Relaxed structures: HfZrTi2O8

In HfZrTi2O8, every Ti atom was replaced by Ge or Nb. Each began in the structure of HfZrTi2O8, and the atoms and the lattice relaxed within its symmetry.

HfZrGe2O8 (Pm), relaxed in PBE (Quantum ESPRESSO):
{"group": "Pm", "cell": {"a": 5.614, "b": 3.717, "c": 7.018, "beta": 102.4}, "sites": [["Ge", "1a", 0.9678, 0, 0.9258], ["Ge", "1b", 0.5331, 0.5, 0.3257], ["Hf", "1a", 0.0105, 0, 0.4425], ["O", "1a", 0.0756, 0, 0.1815], ["O", "1a", 0.1741, 0, 0.7564], ["O", "1a", 0.6215, 0, 0.3408], ["O", "1a", 0.642, 0, 0.7833], ["O", "1b", 0.3218, 0.5, 0.4903], ["O", "1b", 0.4253, 0.5, 0.0693], ["O", "1b", 0.8597, 0.5, 0.4664], ["O", "1b", 0.8806, 0.5, 0.91], ["Zr", "1b", 0.4881, 0.5, 0.8079]]}

HfZrNb2O8 (Pm), relaxed in PBE (Quantum ESPRESSO):
{"group": "Pm", "cell": {"a": 5.404, "b": 3.32, "c": 7.912, "beta": 106.74}, "sites": [["Hf", "1a", 0.0193, 0, 0.4503], ["Nb", "1a", 0.0261, 0, 0.9506], ["Nb", "1b", 0.4727, 0.5, 0.299], ["O", "1a", 0.1887, 0, 0.7401], ["O", "1a", 0.1919, 0, 0.2398], ["O", "1a", 0.6677, 0, 0.2449], ["O", "1a", 0.6831, 0, 0.75], ["O", "1b", 0.3066, 0.5, 0.0126], ["O", "1b", 0.3084, 0.5, 0.5068], ["O", "1b", 0.8192, 0.5, 0.4967], ["O", "1b", 0.8335, 0.5, 0.0076], ["Zr", "1b", 0.4828, 0.5, 0.8016]]}

HfZrGe2O8 (Pm), held on the lattice of HfZrTi2O8, relaxed in PBE (Quantum ESPRESSO):
{"group": "Pm", "cell": {"a": 5.352, "b": 3.439, "c": 7.429, "beta": 103.34}, "sites": [["Ge", "1a", 0.0066, 0, 0.9511], ["Ge", "1b", 0.4954, 0.5, 0.3005], ["Hf", "1a", 0.0138, 0, 0.4481], ["O", "1a", 0.1059, 0, 0.2029], ["O", "1a", 0.1792, 0, 0.7606], ["O", "1a", 0.6213, 0, 0.2978], ["O", "1a", 0.6655, 0, 0.7624], ["O", "1b", 0.3162, 0.5, 0.4865], ["O", "1b", 0.3942, 0.5, 0.0481], ["O", "1b", 0.8349, 0.5, 0.4875], ["O", "1b", 0.8812, 0.5, 0.9522], ["Zr", "1b", 0.4856, 0.5, 0.8023]]}
